Crystal record: AlTaCN (P3m1)

This crystal was built from AlWCN (P3m1; itself made from WN by substitution) by replacing W by Ta.

r2SCAN: meta-GGA DFT (our DFT code), gave the structure
PBEsol: plane-wave DFT (our DFT code), relaxed for itself

Computing times, on virtual CPUs of a shared Intel Xeon (Granite Rapids) server
Method | k-points | One run
r2SCAN (our DFT code) | 15×15×7 | 51 s on 1 CPU
r2SCAN (GPAW) | 15×15×7 | not given
PBEsol (our DFT code) | 15×15×7 | 36 s on 1 CPU
LAK (VASP) | 15×15×7 | not given
One run is the wall time to compute the 4-atom cell from scratch, at fixed geometry with those k-points, plus any analysis of its bands, orbitals and charges, which differs between methods.

The formation energy's elemental references include diamond-cubic C. The plasma energy is the unscreened one, from the bands' slopes on the Fermi surface, which was sampled on a fine grid of its own, and not on the k-mesh. It is not the plasmon's energy, which is shifted by transitions between bands. Among metals that have been measured, Drude fits to optical data mostly come within 10% of such values for simple and noble metals. They are up to about 40% lower for transition metals and their compounds, and lower still for strongly correlated ones. The mean over directions is a root mean square. Spin-orbit coupling can matter with Ta: in tests on metals with 5d elements, it lowered the plasma energy by 5% typically and 17% at most. The product ρλ of resistivity and mean free path follows from the Fermi surface alone, which was sampled on a fine grid of its own, and not on the k-mesh. It assumes one mean free path λ for all electrons, and gives neither ρ nor λ by itself. The smaller it is, the less resistivity a thin film's or wire's surfaces add. As a guide to real films it is rough: among metals that have been measured, fits to resistivity against thickness match it for some, and are larger for most, at times tenfold. The mean over directions is a harmonic one. Spin-orbit coupling can matter with Ta: in tests on W and Pt, it raised ρλ by 10 to 25%.

The crystal is trigonal (P3m1). Its primitive cell in extended XYZ format, in Å:
4
Lattice="3.2334 0 0 -1.6167 2.8002 0 0 0 5.5221" pbc="T T T"
C 1.617 0.933 2.856
N 0 1.867 5.447
Al 1.617 0.933 4.858
Ta 0 1.867 2.025

Formation energy (eV/atom): r2SCAN gives −0.642, PBEsol gives −0.501
Volume per atom (Å³): r2SCAN gives 12.50, PBEsol gives 12.40
Drude plasma energy (mean over directions), in eV: PBEsol gives 2.92
Resistivity times mean free path, ρλ (mean over directions), in 10⁻¹⁶ Ω m²: PBEsol gives 18.3

It has no band gap in r2SCAN, and the states at the Fermi level are mainly Ta d.

At 0 K, the machine-learned potential PET-MAD-S 1.6 finds no imaginary vibration in a supercell of 32 atoms.